Relaxed structures: MgCaCl4

Sheets with different numbers of (100) layers were taken from layered MgCaCl4, stacked as in the bulk. Indices refer to the conventional cell of the ordered crystal (P2/m). On the hexagonal axes of the simpler crystal in which Mg and Ca aren't told apart, (100) is of the type {0001}. Each sheet stands free in vacuum, and its atoms and in-plane lattice relaxed.

A sheet of MgCaCl4 (P2/m), 2 layers, relaxed in PBE+D3(BJ) (GPAW):
12
Lattice="3.8266 0 0 0 6.6953 0 0 0 21.5616" pbc="T T F"
Cl 1.913 5.409 6.438
Cl 0 2.359 6.48
Mg 1.913 3.346 7.861
Ca 0 6.694 7.865
Cl 0 4.338 9.247
Cl 1.913 1.282 9.272
Cl 0 0.167 12.315
Cl 1.913 3.222 12.289
Mg 1.913 1.159 13.701
Ca 0 4.506 13.696
Cl 0 2.145 15.081
Cl 1.913 5.791 15.124
